Relaxed structures: Ti2CrCN2

In Ti2CrCN2 at 8 GPa, every Cr atom was replaced by Al, V, Mo or W. Each began in the structure of Ti2CrCN2, and the atoms and the lattice relaxed at 8 GPa within its symmetry.

Ti2AlCN2 (I4mm), at 8 GPa, relaxed in r2SCAN:
{"group": "I4mm", "cell": {"a": 2.944, "c": 12.644}, "sites": [["Al", "2a", 0, 0, 0.9998], ["C", "2a", 0, 0, 0.8358], ["N", "2a", 0, 0, 0.1615], ["N", "2a", 0, 0, 0.5029], ["Ti", "2a", 0, 0, 0.3327], ["Ti", "2a", 0, 0, 0.6673]]}

Ti2AlCN2 (I4mm), at 8 GPa, relaxed in PBEsol:
{"group": "I4mm", "cell": {"a": 2.928, "c": 12.598}, "sites": [["Al", "2a", 0, 0, 0.9997], ["C", "2a", 0, 0, 0.8355], ["N", "2a", 0, 0, 0.1624], ["N", "2a", 0, 0, 0.5028], ["Ti", "2a", 0, 0, 0.3321], ["Ti", "2a", 0, 0, 0.6675]]}

Ti2AlCN2 (I4mm), at 8 GPa, relaxed in HSE06:
{"group": "I4mm", "cell": {"a": 2.928, "c": 12.619}, "sites": [["Al", "2a", 0, 0, 0.9996], ["C", "2a", 0, 0, 0.8355], ["N", "2a", 0, 0, 0.162], ["N", "2a", 0, 0, 0.5031], ["Ti", "2a", 0, 0, 0.3326], ["Ti", "2a", 0, 0, 0.6672]]}

Ti2VCN2 (I4mm), at 8 GPa, relaxed in r2SCAN:
{"group": "I4mm", "cell": {"a": 2.954, "c": 12.568}, "sites": [["C", "2a", 0, 0, 0.8343], ["N", "2a", 0, 0, 0.1645], ["N", "2a", 0, 0, 0.5011], ["Ti", "2a", 0, 0, 0.3372], ["Ti", "2a", 0, 0, 0.6678], ["V", "2a", 0, 0, 0.9951]]}

Ti2VCN2 (I4mm), at 8 GPa, relaxed in PBEsol:
{"group": "I4mm", "cell": {"a": 2.934, "c": 12.475}, "sites": [["C", "2a", 0, 0, 0.8346], ["N", "2a", 0, 0, 0.1646], ["N", "2a", 0, 0, 0.5009], ["Ti", "2a", 0, 0, 0.3367], ["Ti", "2a", 0, 0, 0.6675], ["V", "2a", 0, 0, 0.9958]]}

Ti2VCN2 (I4mm), at 8 GPa, relaxed in HSE06:
{"group": "I4mm", "cell": {"a": 2.933, "c": 12.514}, "sites": [["C", "2a", 0, 0, 0.8338], ["N", "2a", 0, 0, 0.1647], ["N", "2a", 0, 0, 0.5012], ["Ti", "2a", 0, 0, 0.338], ["Ti", "2a", 0, 0, 0.6676], ["V", "2a", 0, 0, 0.9947]]}

Ti2MoCN2 (I4mm), at 8 GPa, relaxed in r2SCAN:
{"group": "I4mm", "cell": {"a": 3.0, "c": 12.847}, "sites": [["C", "2a", 0, 0, 0.8299], ["Mo", "2a", 0, 0, 0.9907], ["N", "2a", 0, 0, 0.1673], ["N", "2a", 0, 0, 0.5034], ["Ti", "2a", 0, 0, 0.3352], ["Ti", "2a", 0, 0, 0.6734]]}

Ti2MoCN2 (I4mm), at 8 GPa, relaxed in PBEsol:
{"group": "I4mm", "cell": {"a": 2.984, "c": 12.71}, "sites": [["C", "2a", 0, 0, 0.8305], ["Mo", "2a", 0, 0, 0.9927], ["N", "2a", 0, 0, 0.1675], ["N", "2a", 0, 0, 0.5026], ["Ti", "2a", 0, 0, 0.3348], ["Ti", "2a", 0, 0, 0.6719]]}

Ti2MoCN2 (I4mm), at 8 GPa, relaxed in HSE06:
{"group": "I4mm", "cell": {"a": 2.978, "c": 12.813}, "sites": [["C", "2a", 0, 0, 0.8288], ["Mo", "2a", 0, 0, 0.9902], ["N", "2a", 0, 0, 0.1673], ["N", "2a", 0, 0, 0.5038], ["Ti", "2a", 0, 0, 0.3362], ["Ti", "2a", 0, 0, 0.6737]]}

Ti2WCN2 (I4mm), at 8 GPa, relaxed in r2SCAN:
{"group": "I4mm", "cell": {"a": 2.999, "c": 12.888}, "sites": [["C", "2a", 0, 0, 0.8304], ["N", "2a", 0, 0, 0.1649], ["N", "2a", 0, 0, 0.5049], ["Ti", "2a", 0, 0, 0.3346], ["Ti", "2a", 0, 0, 0.6761], ["W", "2a", 0, 0, 0.9892]]}

Ti2WCN2 (I4mm), at 8 GPa, relaxed in PBEsol:
{"group": "I4mm", "cell": {"a": 2.987, "c": 12.753}, "sites": [["C", "2a", 0, 0, 0.831], ["N", "2a", 0, 0, 0.1654], ["N", "2a", 0, 0, 0.5038], ["Ti", "2a", 0, 0, 0.3339], ["Ti", "2a", 0, 0, 0.6746], ["W", "2a", 0, 0, 0.9914]]}

Ti2WCN2 (I4mm), at 8 GPa, relaxed in HSE06:
{"group": "I4mm", "cell": {"a": 2.981, "c": 12.857}, "sites": [["C", "2a", 0, 0, 0.8294], ["N", "2a", 0, 0, 0.1648], ["N", "2a", 0, 0, 0.5051], ["Ti", "2a", 0, 0, 0.3354], ["Ti", "2a", 0, 0, 0.6765], ["W", "2a", 0, 0, 0.9888]]}
